Computed properties of Cs2Ti2O5 (C2/m)

This crystal was built from K2Ti2O5 (C2/m) by replacing K by Cs.

Method
r2SCAN: meta-GGA DFT (our DFT code), gave the structure
HSE06: hybrid DFT (our DFT code), at the r2SCAN geometry
PBEsol: plane-wave DFT (our DFT code), relaxed for itself
SevenNet-0: machine-learned potential, relaxed for itself

Computing times, on virtual CPUs of a shared AMD EPYC server
Method | k-points | One run
r2SCAN (our DFT code) | 7×7×4 | 70 s on 1 CPU
PBEsol (our DFT code) | 7×7×4 | 47 s on 1 CPU
r2SCAN-L (VASP) | 7×7×4 | not given
r2SCAN+D3(BJ) (our DFT code) | 7×7×4 | 41 s on 1 CPU
DD-r2SCANH (VASP) | 4×4×2 | not given
HSE06 (our DFT code) | 4×4×3 | 84 s on 1 CPU
SevenNet-0 | n/a | under 1 s on 1 CPU
One run is the wall time to compute the 9-atom cell from scratch, at fixed geometry with those k-points, plus any analysis of its bands, orbitals and charges, which differs between methods. One run of DD-r2SCANH (VASP) leaves out the run for its permittivity. Semilocal runs correct the energies, forces and stresses of HSE06 (our DFT code) for a coarse k-mesh, and a single run's time leaves them out.

The HSE06 k-mesh is coarse, which can put its gap about 0.05 eV off.

Structure
The crystal is monoclinic, C2/m (No. 12), with a = 11.406 Å, b = 3.847 Å, c = 7.511 Å, β = 101.3°. Its sites are O 2a (0, 0, 0), 4i (0.1189, 0, 0.685), 4i (0.3216, 0, 0.019); Cs 4i (0.6042, 0, 0.349); Ti 4i (0.8535, 0, 0.082). Cs has 8 O at 3.05 to 3.28 Å; Ti has 5 O at 1.72 to 2.00 Å.

Properties
Property | r2SCAN | HSE06 | PBEsol | SevenNet-0
Band gap (eV) | 3.91 | 5.17 | 3.45 | n/a
Formation energy (eV/atom) | −2.906 | n/a | −2.734 | −2.712
Volume per atom (Å³) | 17.95 | n/a | 17.55 | 18.76
Mean static permittivity | 11.2 | n/a | 12.2 | n/a
Bulk modulus (GPa) | n/a | n/a | 58 | 48
Long-wavelength refractive index | 1.89 | n/a | 1.98 | n/a
Shear modulus (GPa) | n/a | n/a | 30 | 24
Debye temperature from elasticity (K) | n/a | n/a | 325 | 294

In r2SCAN the valence edge is mainly O p; the conduction edge is mainly Ti d. The hybrid DD-r2SCANH in the program VASP disagrees on the band gap, giving 6.53 eV.

Stability
At 0 K, r2SCAN finds no imaginary vibration at the zone centre.